Crystal record: Ti2ZnSi (P4/mmm)

This crystal was modelled from Ti2ZnAl (P4/mmm) by replacing Al by Si.

Our DFT code relaxed the cell in r2SCAN, with our DFT code's soft PAW datasets, plane waves to 500 eV, Gaussian smearing of 0.1 eV. A copy was also relaxed with the hybrid HSE06 (our DFT code).

Computing times, on virtual CPUs of a shared AMD EPYC server
Method | k-points | One run
r2SCAN (our DFT code) | 14×14×5 | 30 s on 1 CPU
r2SCAN+SOC (our DFT code) | 14×14×5 | 55 s on 1 CPU
rMS-RPBEl (VASP) | 14×14×5 | not given
HSE06 (our DFT code) | 11×11×4 | 50 s on 2 CPUs
One run is the wall time to compute the 4-atom cell from scratch, at fixed geometry with those k-points, plus any analysis of its bands, orbitals and charges, which differs between methods.

The plasma energy is the unscreened one, from the bands' slopes on the Fermi surface, which was sampled on a fine grid of its own, and not on the k-mesh. It is not the plasmon's energy, which is shifted by transitions between bands. Among metals that have been measured, Drude fits to optical data mostly come within 10% of such values for simple and noble metals. They are up to about 40% lower for transition metals and their compounds, and lower still for strongly correlated ones. The mean over directions is a root mean square, and can be far from the value in any one direction: here the values in the basal plane and along c differ by a factor of up to 1.8. The resistivity is only the part that phonons cause in a perfect, ordered crystal, by the Boltzmann equation with harmonic phonons and no thermal expansion. In tests, half of 74 compounds measured 1.1 to 2 times r2SCAN's value, or 1.2 to 2.1 times PBEsol's, in part from their defects. A quarter measured more, carbides often several times as much, and a few about a third less than was computed. The mean over directions is the inverse of the mean conductivity, and is near a polycrystal's value. HSE06 tends to make a metal's bands too wide and its moments too large, so a GGA is often nearer to measurement.

The crystal is tetragonal, P4/mmm (No. 123), with a = 2.727 Å, c = 7.901 Å. Its sites are Si 1d (1/2, 1/2, 1/2); Ti 2g (0, 0, 0.269); Zn 1c (1/2, 1/2, 0).

Method | Formation energy (eV/atom) | Volume per atom (Å³) | Resistivity from phonons at 300 K (mean over directions), in μΩ cm | Drude plasma energy (mean over directions), in eV
r2SCAN | −0.410 | 14.69 | 17.9 | 4.55
HSE06 | −0.401 | 14.81 | n/a | n/a

It has no band gap in r2SCAN, and the states at the Fermi level are mainly Ti d. It has none in HSE06 either. The machine-learned potential SevenNet-0 disagrees on the formation energy, giving −0.607 eV/atom.

At 0 K, r2SCAN finds no imaginary vibration in a supercell of 200 atoms.